Relaxed structures: ZrNiCuAl

In ZrNiCuAl, one Al atom in 8 was replaced by Ga or Pb. All runs used one cell of 32 atoms, in which the atoms and the lattice relaxed.

ZrNiCuAl (F-43m), relaxed in r2SCAN+rVV10+SOC:
{"group": "F-43m", "cell": {"a": 6.122}, "sites": [["Al", "4b", 0, 0, 0.5], ["Cu", "4c", 0.25, 0.25, 0.25], ["Ni", "4d", 0.25, 0.25, 0.75], ["Zr", "4a", 0, 0, 0]]}

ZrNiCuAl (F-43m), relaxed in HISS:
{"group": "F-43m", "cell": {"a": 6.136}, "sites": [["Al", "4b", 0, 0, 0.5], ["Cu", "4c", 0.25, 0.25, 0.25], ["Ni", "4d", 0.25, 0.25, 0.75], ["Zr", "4a", 0, 0, 0]]}

ZrNiCuAl (F-43m), relaxed in HSE06:
{"group": "F-43m", "cell": {"a": 6.149}, "sites": [["Al", "4b", 0, 0, 0.5], ["Cu", "4c", 0.25, 0.25, 0.25], ["Ni", "4d", 0.25, 0.25, 0.75], ["Zr", "4a", 0, 0, 0]]}

Ga substituting for Al in ZrNiCuAl (F-43m), 1 in 8, relaxed in r2SCAN:
{"group": "F-43m", "cell": {"a": 12.273}, "sites": [["Al", "4c", 0.25, 0.25, 0.25], ["Al", "24f", 0, 0, 0.2502], ["Cu", "16e", 0.1237, 0.1237, 0.8763], ["Cu", "16e", 0.1257, 0.1257, 0.3743], ["Ga", "4d", 0.25, 0.25, 0.75], ["Ni", "16e", 0.1236, 0.1236, 0.6236], ["Ni", "16e", 0.1255, 0.1255, 0.1255], ["Zr", "4a", 0, 0, 0], ["Zr", "4b", 0, 0, 0.5], ["Zr", "24g", 0.0014, 0.25, 0.75]]}

Ga substituting for Al in ZrNiCuAl (F-43m), 1 in 8, relaxed in PBEsol:
{"group": "F-43m", "cell": {"a": 12.213}, "sites": [["Al", "4c", 0.25, 0.25, 0.25], ["Al", "24f", 0, 0, 0.2502], ["Cu", "16e", 0.1239, 0.1239, 0.8761], ["Cu", "16e", 0.1257, 0.1257, 0.3743], ["Ga", "4d", 0.25, 0.25, 0.75], ["Ni", "16e", 0.1238, 0.1238, 0.6238], ["Ni", "16e", 0.1255, 0.1255, 0.1255], ["Zr", "4a", 0, 0, 0], ["Zr", "4b", 0, 0, 0.5], ["Zr", "24g", 0.0014, 0.25, 0.75]]}

Ga substituting for Al in ZrNiCuAl (F-43m), 1 in 8, relaxed in r2SCAN+rVV10+SOC:
{"group": "F-43m", "cell": {"a": 12.238}, "sites": [["Al", "4c", 0.25, 0.25, 0.25], ["Al", "24f", 0, 0, 0.2502], ["Cu", "16e", 0.1238, 0.1238, 0.8762], ["Cu", "16e", 0.1257, 0.1257, 0.3743], ["Ga", "4d", 0.25, 0.25, 0.75], ["Ni", "16e", 0.1237, 0.1237, 0.6237], ["Ni", "16e", 0.1255, 0.1255, 0.1255], ["Zr", "4a", 0, 0, 0], ["Zr", "4b", 0, 0, 0.5], ["Zr", "24g", 0.0014, 0.25, 0.75]]}

Ga substituting for Al in ZrNiCuAl (F-43m), 1 in 8, relaxed in HISS:
{"group": "F-43m", "cell": {"a": 12.266}, "sites": [["Al", "4c", 0.25, 0.25, 0.25], ["Al", "24f", 0, 0, 0.2502], ["Cu", "16e", 0.1242, 0.1242, 0.8758], ["Cu", "16e", 0.1255, 0.1255, 0.3745], ["Ga", "4d", 0.25, 0.25, 0.75], ["Ni", "16e", 0.1238, 0.1238, 0.6238], ["Ni", "16e", 0.1253, 0.1253, 0.1253], ["Zr", "4a", 0, 0, 0], ["Zr", "4b", 0, 0, 0.5], ["Zr", "24g", 0.0011, 0.25, 0.75]]}

Ga substituting for Al in ZrNiCuAl (F-43m), 1 in 8, relaxed in HSE06:
{"group": "F-43m", "cell": {"a": 12.293}, "sites": [["Al", "4c", 0.25, 0.25, 0.25], ["Al", "24f", 0, 0, 0.2502], ["Cu", "16e", 0.124, 0.124, 0.876], ["Cu", "16e", 0.1256, 0.1256, 0.3744], ["Ga", "4d", 0.25, 0.25, 0.75], ["Ni", "16e", 0.1237, 0.1237, 0.6237], ["Ni", "16e", 0.1254, 0.1254, 0.1254], ["Zr", "4a", 0, 0, 0], ["Zr", "4b", 0, 0, 0.5], ["Zr", "24g", 0.0011, 0.25, 0.75]]}

Pb substituting for Al in ZrNiCuAl (F-43m), 1 in 8, relaxed in r2SCAN:
{"group": "F-43m", "cell": {"a": 12.35}, "sites": [["Al", "4c", 0.25, 0.25, 0.25], ["Al", "24f", 0, 0, 0.2507], ["Cu", "16e", 0.1193, 0.1193, 0.8807], ["Cu", "16e", 0.1249, 0.1249, 0.3751], ["Ni", "16e", 0.1198, 0.1198, 0.6198], ["Ni", "16e", 0.1256, 0.1256, 0.1256], ["Pb", "4d", 0.25, 0.25, 0.75], ["Zr", "4a", 0, 0, 0], ["Zr", "4b", 0, 0, 0.5], ["Zr", "24g", 0.0012, 0.25, 0.25]]}

Pb substituting for Al in ZrNiCuAl (F-43m), 1 in 8, relaxed in PBEsol:
{"group": "F-43m", "cell": {"a": 12.289}, "sites": [["Al", "4c", 0.25, 0.25, 0.25], ["Al", "24f", 0, 0, 0.2506], ["Cu", "16e", 0.1194, 0.1194, 0.8806], ["Cu", "16e", 0.125, 0.125, 0.375], ["Ni", "16e", 0.1199, 0.1199, 0.6199], ["Ni", "16e", 0.1256, 0.1256, 0.1256], ["Pb", "4d", 0.25, 0.25, 0.75], ["Zr", "4a", 0, 0, 0], ["Zr", "4b", 0, 0, 0.5], ["Zr", "24g", 0.001, 0.25, 0.25]]}

Pb substituting for Al in ZrNiCuAl (F-43m), 1 in 8, relaxed in r2SCAN+rVV10+SOC:
{"group": "F-43m", "cell": {"a": 12.312}, "sites": [["Al", "4c", 0.25, 0.25, 0.25], ["Al", "24f", 0, 0, 0.2506], ["Cu", "16e", 0.1194, 0.1194, 0.8806], ["Cu", "16e", 0.125, 0.125, 0.375], ["Ni", "16e", 0.1199, 0.1199, 0.6199], ["Ni", "16e", 0.1256, 0.1256, 0.1256], ["Pb", "4d", 0.25, 0.25, 0.75], ["Zr", "4a", 0, 0, 0], ["Zr", "4b", 0, 0, 0.5], ["Zr", "24g", 0.001, 0.25, 0.25]]}

Pb substituting for Al in ZrNiCuAl (F-43m), 1 in 8, relaxed in HISS:
{"group": "F-43m", "cell": {"a": 12.338}, "sites": [["Al", "4c", 0.25, 0.25, 0.25], ["Al", "24f", 0, 0, 0.2507], ["Cu", "16e", 0.1202, 0.1202, 0.8798], ["Cu", "16e", 0.1246, 0.1246, 0.3754], ["Ni", "16e", 0.1203, 0.1203, 0.6203], ["Ni", "16e", 0.1253, 0.1253, 0.1253], ["Pb", "4d", 0.25, 0.25, 0.75], ["Zr", "4a", 0, 0, 0], ["Zr", "4b", 0, 0, 0.5], ["Zr", "24g", 0.0017, 0.25, 0.25]]}

Pb substituting for Al in ZrNiCuAl (F-43m), 1 in 8, relaxed in HSE06:
{"group": "F-43m", "cell": {"a": 12.365}, "sites": [["Al", "4c", 0.25, 0.25, 0.25], ["Al", "24f", 0, 0, 0.2507], ["Cu", "16e", 0.1199, 0.1199, 0.8801], ["Cu", "16e", 0.1248, 0.1248, 0.3752], ["Ni", "16e", 0.1202, 0.1202, 0.6202], ["Ni", "16e", 0.1255, 0.1255, 0.1255], ["Pb", "4d", 0.25, 0.25, 0.75], ["Zr", "4a", 0, 0, 0], ["Zr", "4b", 0, 0, 0.5], ["Zr", "24g", 0.0015, 0.25, 0.25]]}
